HfSnTaSe6 (R3)

HfSnTaSe6 was built from Hf2TaSe6 (R-3; itself made from HfSe2 by substitution) by replacing 50% of the Hf by Sn in an ordered pattern.

Structure relaxed by r2SCAN+D3(BJ) in the program VASP. Also run on that structure: the hybrid HSE06+D3(BJ) (VASP). Relaxed separately: rev-vdW-DF2 (VASP) and SCAN+rVV10 (VASP).

Computing times, on virtual CPUs of a shared Intel Xeon server
Method | k-points | One run
r2SCAN+D3(BJ) (VASP) | 6×6×6 | not given
r2SCAN+D3(BJ) (GPAW) | 6×6×6 | 4.4 min on 8 CPUs
rev-vdW-DF2 (VASP) | 6×6×6 | not given
revTPSS (VASP) | 6×6×6 | not given
SCAN+rVV10 (VASP) | 6×6×6 | not given
HSE06+D3(BJ) (VASP) | 6×6×6 | not given
HSE12 (VASP) | 6×6×6 | not given
One run is the wall time to compute the 9-atom cell from scratch, at fixed geometry with those k-points, plus any analysis of its bands, orbitals and charges, which differs between methods. HSE06+D3(BJ) (VASP) takes its exact exchange from every second k-point along each axis. HSE12 (VASP) takes its exact exchange from every second k-point along each axis.

HSE06+D3(BJ) tends to make a metal's bands too wide and its moments too large, so a GGA is often nearer to measurement. SCAN+rVV10 is the meta-GGA SCAN with nonlocal correlation for dispersion forces. The density of states is a broadened average over interpolated bands, and can be 20% or more from the value at the Fermi level itself.

Property | r2SCAN+D3(BJ) | HSE06+D3(BJ) | rev-vdW-DF2 | SCAN+rVV10
Formation energy (eV/atom) | −0.932 | n/a | −0.793 | −0.839
Volume per atom (Å³) | 25.26 | n/a | 25.14 | 25.42
Density of states within 0.4 eV of E_F (states/eV per atom) | 0.23 | 0.18 | 0.30 | 0.23

It has no band gap in r2SCAN+D3(BJ), and the states at the Fermi level are mainly Ta d, Se p and Sn s. It has none in HSE06+D3(BJ) or HSE12 either.

Its r2SCAN+D3(BJ) energy of mixing from Hf2TaSe6 and Sn2TaSe6 in the R-3 structure is +6 meV/atom.

{"space_group": "R3 (No. 146, hexagonal axes)", "abc_angstrom": [6.555, 6.555, 18.331], "angles": [90, 90, 120], "sites": [["Se", "9b", 0.323, 0.3105, 0.0839], ["Se", "9b", 0.3524, 0.0067, 0.2494], ["Sn", "3a", 0, 0, 0.3351], ["Hf", "3a", 0, 0, 0.6683], ["Ta", "3a", 0, 0, 0.9966]]}